Relaxed structures: YZr2Rh3

In YZr2Rh3, a fraction x of the Rh atoms was replaced by Pt. Every composition used one cell of 12 atoms with 6 of these sites, and the atoms and the lattice relaxed.

YZr2Rh3 (P4/mmm), relaxed in PBEsol (our DFT code):
{"group": "P4/mmm", "cell": {"a": 3.256, "c": 10.213}, "sites": [["Rh", "1d", 0.5, 0.5, 0.5], ["Rh", "2h", 0.5, 0.5, 0.1912], ["Y", "1a", 0, 0, 0], ["Zr", "2g", 0, 0, 0.3376]]}

YZr2Rh3 (P4/mmm), relaxed in vdW-DF2 (VASP):
{"group": "P4/mmm", "cell": {"a": 3.38, "c": 10.506}, "sites": [["Rh", "1d", 0.5, 0.5, 0.5], ["Rh", "2h", 0.5, 0.5, 0.1892], ["Y", "1a", 0, 0, 0], ["Zr", "2g", 0, 0, 0.3372]]}

YZr2Rh3 (P4/mmm), relaxed in HSE06 (our DFT code):
{"group": "P4/mmm", "cell": {"a": 3.261, "c": 10.469}, "sites": [["Rh", "1d", 0.5, 0.5, 0.5], ["Rh", "2h", 0.5, 0.5, 0.2006], ["Y", "1a", 0, 0, 0], ["Zr", "2g", 0, 0, 0.3384]]}

YZr2Rh2Pt (I4/mmm), relaxed in r2SCAN (our DFT code):
{"group": "I4/mmm", "cell": {"a": 4.682, "c": 20.842}, "sites": [["Pt", "4e", 0, 0, 0.3418], ["Rh", "2a", 0, 0, 0], ["Rh", "2b", 0, 0, 0.5], ["Rh", "4e", 0, 0, 0.1441], ["Y", "4d", 0, 0.5, 0.25], ["Zr", "8g", 0, 0.5, 0.0801]]}

YZr2Rh2Pt (I4/mmm), relaxed in HSE06 (our DFT code):
{"group": "I4/mmm", "cell": {"a": 4.664, "c": 20.936}, "sites": [["Pt", "4e", 0, 0, 0.3437], ["Rh", "2a", 0, 0, 0], ["Rh", "2b", 0, 0, 0.5], ["Rh", "4e", 0, 0, 0.1421], ["Y", "4d", 0, 0.5, 0.25], ["Zr", "8g", 0, 0.5, 0.0801]]}

YZr2Pt2Rh (I4mm), relaxed in vdW-DF2 (VASP):
{"group": "I4mm", "cell": {"a": 4.876, "c": 21.178}, "sites": [["Pt", "2a", 0, 0, 0.2566], ["Pt", "2a", 0, 0, 0.4102], ["Pt", "2a", 0, 0, 0.59], ["Pt", "2a", 0, 0, 0.8981], ["Rh", "2a", 0, 0, 0.1037], ["Rh", "2a", 0, 0, 0.7428], ["Y", "4b", 0, 0.5, 0.001], ["Zr", "4b", 0, 0.5, 0.1683], ["Zr", "4b", 0, 0.5, 0.33]]}

YZr2Pt2Rh (I4mm), relaxed in r2SCAN (our DFT code):
{"group": "I4mm", "cell": {"a": 4.742, "c": 20.738}, "sites": [["Pt", "2a", 0, 0, 0.2531], ["Pt", "2a", 0, 0, 0.4013], ["Pt", "2a", 0, 0, 0.5942], ["Pt", "2a", 0, 0, 0.8988], ["Rh", "2a", 0, 0, 0.1072], ["Rh", "2a", 0, 0, 0.7475], ["Y", "4b", 0, 0.5, 0.0008], ["Zr", "4b", 0, 0.5, 0.1685], ["Zr", "4b", 0, 0.5, 0.3297]]}

YZr2Pt2Rh (I4mm), relaxed in HSE06 (our DFT code):
{"group": "I4mm", "cell": {"a": 4.738, "c": 20.73}, "sites": [["Pt", "2a", 0, 0, 0.2533], ["Pt", "2a", 0, 0, 0.3987], ["Pt", "2a", 0, 0, 0.596], ["Pt", "2a", 0, 0, 0.8976], ["Rh", "2a", 0, 0, 0.1091], ["Rh", "2a", 0, 0, 0.7479], ["Y", "4b", 0, 0.5, 0.0008], ["Zr", "4b", 0, 0.5, 0.1685], ["Zr", "4b", 0, 0.5, 0.3294]]}

Y2Zr4Pt5Rh (I4/mmm), unstable to distortion according to a learned potential, relaxed in r2SCAN (our DFT code):
{"group": "I4/mmm", "cell": {"a": 4.772, "c": 20.619}, "sites": [["Pt", "2b", 0, 0, 0.5], ["Pt", "4e", 0, 0, 0.1482], ["Pt", "4e", 0, 0, 0.3485], ["Rh", "2a", 0, 0, 0], ["Y", "4d", 0, 0.5, 0.25], ["Zr", "8g", 0, 0.5, 0.0803]]}

Y2Zr4Pt5Rh (I4/mmm), unstable to distortion according to a learned potential, relaxed in HSE06 (our DFT code):
{"group": "I4/mmm", "cell": {"a": 4.776, "c": 20.591}, "sites": [["Pt", "2b", 0, 0, 0.5], ["Pt", "4e", 0, 0, 0.1474], ["Pt", "4e", 0, 0, 0.3523], ["Rh", "2a", 0, 0, 0], ["Y", "4d", 0, 0.5, 0.25], ["Zr", "8g", 0, 0.5, 0.0803]]}

YZr2Pt3 (P4/mmm), relaxed in PBEsol (our DFT code):
{"group": "P4/mmm", "cell": {"a": 3.368, "c": 10.152}, "sites": [["Pt", "1d", 0.5, 0.5, 0.5], ["Pt", "2h", 0.5, 0.5, 0.1976], ["Y", "1a", 0, 0, 0], ["Zr", "2g", 0, 0, 0.3385]]}

YZr2Pt3 (P4/mmm), relaxed in vdW-DF2 (VASP):
{"group": "P4/mmm", "cell": {"a": 3.491, "c": 10.484}, "sites": [["Pt", "1d", 0.5, 0.5, 0.5], ["Pt", "2h", 0.5, 0.5, 0.1924], ["Y", "1a", 0, 0, 0], ["Zr", "2g", 0, 0, 0.338]]}

YZr2Pt3 (P4/mmm), relaxed in r2SCAN (our DFT code):
{"group": "P4/mmm", "cell": {"a": 3.405, "c": 10.233}, "sites": [["Pt", "1d", 0.5, 0.5, 0.5], ["Pt", "2h", 0.5, 0.5, 0.2021], ["Y", "1a", 0, 0, 0], ["Zr", "2g", 0, 0, 0.3382]]}

YZr2Pt3 (P4/mmm), relaxed in HSE06 (our DFT code):
{"group": "P4/mmm", "cell": {"a": 3.403, "c": 10.243}, "sites": [["Pt", "1d", 0.5, 0.5, 0.5], ["Pt", "2h", 0.5, 0.5, 0.2054], ["Y", "1a", 0, 0, 0], ["Zr", "2g", 0, 0, 0.3382]]}
